Relaxed structures: InAl5Sb6

In InAl5Sb6, one Sb atom in 12 (site 6 of 6) was replaced by Ge, Se or Sn. All runs used one cell of 24 atoms, in which the atoms and the lattice relaxed.

Ge substituting for Sb (site 6 of 6) in InAl5Sb6 (Pm), 1 in 12, relaxed in r2SCAN (VASP):
24
Lattice="7.5776 4.3741 -0.0026 -7.5776 4.3741 0.0026 -0.0037 -4.3741 10.798" pbc="T T T"
In -0.018 0.021 0.05
Al -3.77 2.187 0.039
In -0.018 4.353 0.05
Al 3.796 2.187 0.217
Sb -3.814 2.187 2.709
Ge 3.79 2.187 2.693
Sb 0.01 -0.022 2.843
Sb 0.01 4.397 2.843
Al 2.627 0.138 3.529
Al 2.627 4.236 3.529
Al -1.285 2.187 3.628
Al 6.134 2.187 3.594
Sb 2.541 0.006 6.214
Sb 2.541 4.368 6.214
Sb -1.278 2.187 6.318
Sb 6.293 2.187 6.3
Al -6.295 2.187 7.116
Al 1.285 2.187 7.137
Al -2.549 -0.002 7.209
Al 5.028 0.002 7.206
Sb 1.398 -2.187 9.787
Sb 1.351 2.187 9.8
Sb -2.645 0.03 9.874
Sb 4.933 -0.03 9.872

Ge substituting for Sb (site 6 of 6) in InAl5Sb6 (Pm), 1 in 12, relaxed in PBEsol (VASP):
24
Lattice="7.552 4.3611 -0.0017 -7.552 4.3611 0.0017 -0.0023 -4.3611 10.7683" pbc="T T T"
Al -3.755 2.181 0.042
In -0.019 0.023 0.052
In -0.019 4.339 0.052
Al 3.785 2.181 0.22
Sb -3.805 2.181 2.705
Ge 3.777 2.181 2.689
Sb 0.012 -0.027 2.835
Sb 0.012 4.388 2.835
Al 2.619 0.137 3.518
Al 2.619 4.224 3.518
Al -1.28 2.181 3.613
Al 6.112 2.181 3.584
Sb 2.532 0.005 6.194
Sb 2.532 4.356 6.194
Sb -1.273 2.181 6.296
Sb 6.274 2.181 6.28
Al -6.273 2.181 7.098
Al 1.281 2.181 7.119
Al -2.539 -0.002 7.188
Al 5.013 0.002 7.186
Sb 1.396 -2.181 9.762
Sb -2.633 0.032 9.846
Sb 4.919 -0.032 9.845
Sb 1.344 2.181 9.777

Ge substituting for Sb (site 6 of 6) in InAl5Sb6 (Pm), 1 in 12, relaxed in LDA (CP2K):
24
Lattice="7.4756 4.3158 -0.0023 -7.4756 4.3158 0.0023 -0.0032 -4.3158 10.6535" pbc="T T T"
Al -3.716 2.158 0.04
In -0.018 0.022 0.051
In -0.018 4.294 0.051
Al 3.747 2.158 0.213
Sb -3.765 2.158 2.674
Ge 3.736 2.158 2.659
Sb 0.01 -0.025 2.809
Sb 0.01 4.341 2.809
Al 2.59 0.132 3.482
Al 6.051 2.158 3.546
Al 2.59 4.184 3.482
Al -1.268 2.158 3.576
Sb 2.507 0.005 6.13
Sb 2.507 4.311 6.13
Sb -1.261 2.158 6.23
Sb 6.209 2.158 6.213
Al -6.211 2.158 7.021
Al 1.267 2.158 7.041
Al -2.514 -0.002 7.111
Al 4.962 0.002 7.108
Sb 1.384 -2.158 9.656
Sb -2.609 0.03 9.74
Sb 4.866 -0.03 9.738
Sb 1.334 2.158 9.67

Se substituting for Sb (site 6 of 6) in InAl5Sb6 (Pm), 1 in 12, relaxed in r2SCAN (VASP):
24
Lattice="7.6236 4.4181 0.0255 -7.6236 4.4181 -0.0255 0.0361 -4.4181 10.7286" pbc="T T T"
In -0.005 4.421 0.008
In 7.619 4.415 0.033
Al 3.773 2.209 0.111
Sb -3.787 2.209 2.657
Se 3.808 2.209 2.681
Sb 0.014 -0.012 2.817
Sb 0.014 4.43 2.817
Al -5.018 4.437 3.495
Al 2.605 4.399 3.52
Al -1.265 2.209 3.62
Al 6.315 2.209 3.656
Sb 2.587 0.013 6.192
Sb 2.587 4.405 6.192
Sb -1.26 2.209 6.298
Sb 6.343 2.209 6.341
Al -6.302 2.209 7.021
Al 1.316 2.209 7.082
Al -2.544 0.017 7.168
Al 5.08 -0.017 7.193
Sb 1.403 -2.209 9.749
Sb 1.402 2.209 9.74
Sb -2.618 0.029 9.845
Sb 5.006 -0.029 9.871
Al -3.771 -2.209 10.714

Se substituting for Sb (site 6 of 6) in InAl5Sb6 (Pm), 1 in 12, relaxed in PBEsol (VASP):
24
Lattice="7.6067 4.3997 0.0297 -7.6067 4.3997 -0.0297 0.042 -4.3997 10.7071" pbc="T T T"
In -0.003 0 0.003
In -0.003 4.4 0.003
Al 3.762 2.2 0.118
Sb -3.773 2.2 2.647
Se 3.812 2.2 2.689
Sb 0.014 -0.01 2.803
Sb 0.014 4.409 2.803
Al -5.008 4.425 3.488
Al 2.599 4.375 3.518
Al -1.262 2.2 3.613
Al 6.299 2.2 3.657
Sb 2.586 0.017 6.182
Sb 2.586 4.382 6.182
Sb -1.255 2.2 6.284
Sb 6.329 2.2 6.336
Al -6.285 2.2 6.992
Al 1.311 2.2 7.071
Al -2.538 0.018 7.156
Al 5.069 -0.018 7.186
Sb 1.407 -2.2 9.719
Sb 1.406 2.2 9.723
Sb -2.602 0.031 9.827
Sb 5.005 -0.031 9.857
Al -3.755 -2.2 10.688

Se substituting for Sb (site 6 of 6) in InAl5Sb6 (Pm), 1 in 12, relaxed in LDA (CP2K):
24
Lattice="7.5397 4.3495 0.0191 -7.5397 4.3495 -0.0191 0.0271 -4.3495 10.5661" pbc="T T T"
In 7.535 4.347 0.019
In -0.005 4.352 0
Al 3.732 2.175 0.099
Sb -3.737 2.175 2.618
Se 3.778 2.175 2.649
Sb 0.003 -0.008 2.773
Sb 0.003 4.357 2.773
Al -4.974 4.366 3.448
Al 2.566 4.333 3.467
Al -1.26 2.175 3.57
Al 6.237 2.175 3.601
Sb 2.556 0.017 6.1
Sb 2.556 4.333 6.1
Sb -1.248 2.175 6.206
Sb 6.268 2.175 6.246
Al -6.239 2.175 6.911
Al 1.29 2.175 6.976
Al -2.522 0.018 7.058
Al 5.018 -0.018 7.077
Sb 1.384 -2.175 9.595
Sb 1.388 2.175 9.595
Sb -2.595 0.028 9.699
Sb 4.944 -0.028 9.718
Al -3.735 -2.175 10.553

Sn substituting for Sb (site 6 of 6) in InAl5Sb6 (Pm), 1 in 12, relaxed in r2SCAN (VASP):
24
Lattice="7.6286 4.4061 0.0009 -7.6286 4.4061 -0.0009 0.0013 -4.4061 10.8735" pbc="T T T"
In -0.014 0.005 0.033
Al -3.807 2.203 0.012
Al 3.822 2.203 0.034
In -0.014 4.401 0.033
Sb -3.819 2.203 2.711
Sn 3.816 2.203 2.678
Sb 0.003 -0.008 2.847
Sb 0.003 4.414 2.847
Al 2.585 0.027 3.628
Al 2.585 4.379 3.628
Al -1.29 2.203 3.675
Al 6.301 2.203 3.682
Sb 2.551 -0.009 6.307
Sb 2.551 4.415 6.307
Sb -1.282 2.203 6.37
Sb 6.357 2.203 6.362
Al -2.554 -0.008 7.243
Al 5.074 0.008 7.244
Al -6.347 2.203 7.21
Al 1.29 2.203 7.198
Sb 1.37 -2.203 9.866
Sb -2.636 0 9.913
Sb 4.993 0 9.913
Sb 1.362 2.203 9.874

Sn substituting for Sb (site 6 of 6) in InAl5Sb6 (Pm), 1 in 12, relaxed in PBEsol (VASP):
24
Lattice="7.6018 4.392 0.0015 -7.6018 4.392 -0.0015 0.002 -4.392 10.8407" pbc="T T T"
In -0.015 0.005 0.036
Al -3.791 2.196 0.015
Al 3.812 2.196 0.04
In -0.015 4.387 0.036
Sb -3.808 2.196 2.704
Sn 3.8 2.196 2.673
Sb 0.004 -0.012 2.836
Sb 0.004 4.404 2.836
Al 2.578 0.03 3.615
Al 2.578 4.362 3.615
Al -1.285 2.196 3.659
Al 6.273 2.196 3.667
Sb 2.542 -0.01 6.287
Sb -1.277 2.196 6.347
Sb 6.337 2.196 6.34
Sb 2.542 4.402 6.287
Al -2.544 -0.008 7.219
Al 5.058 0.008 7.22
Al -6.324 2.196 7.192
Al 1.286 2.196 7.175
Sb 1.364 -2.196 9.843
Sb 1.354 2.196 9.846
Sb -2.623 0.001 9.882
Sb 4.979 -0.001 9.883

Sn substituting for Sb (site 6 of 6) in InAl5Sb6 (Pm), 1 in 12, relaxed in LDA (CP2K):
24
Lattice="7.5233 4.3454 0.0016 -7.5233 4.3454 -0.0016 0.0023 -4.3454 10.7211" pbc="T T T"
In -0.016 0.006 0.036
Al -3.751 2.173 0.015
Al 3.772 2.173 0.049
In -0.016 4.339 0.036
Sn 3.76 2.173 2.649
Sb -3.769 2.173 2.675
Sb 0.004 -0.012 2.81
Sb 0.004 4.357 2.81
Al 2.553 0.032 3.572
Al -1.272 2.173 3.617
Al 6.205 2.173 3.625
Al 2.553 4.313 3.572
Sb 2.517 -0.01 6.215
Sb 2.517 4.355 6.215
Sb -1.263 2.173 6.276
Sb 6.272 2.173 6.27
Al -2.518 -0.008 7.139
Al 5.006 0.008 7.141
Al -6.258 2.173 7.109
Al 1.274 2.173 7.093
Sb 1.356 -2.173 9.731
Sb 1.345 2.173 9.734
Sb -2.601 0.003 9.773
Sb 4.923 -0.003 9.775
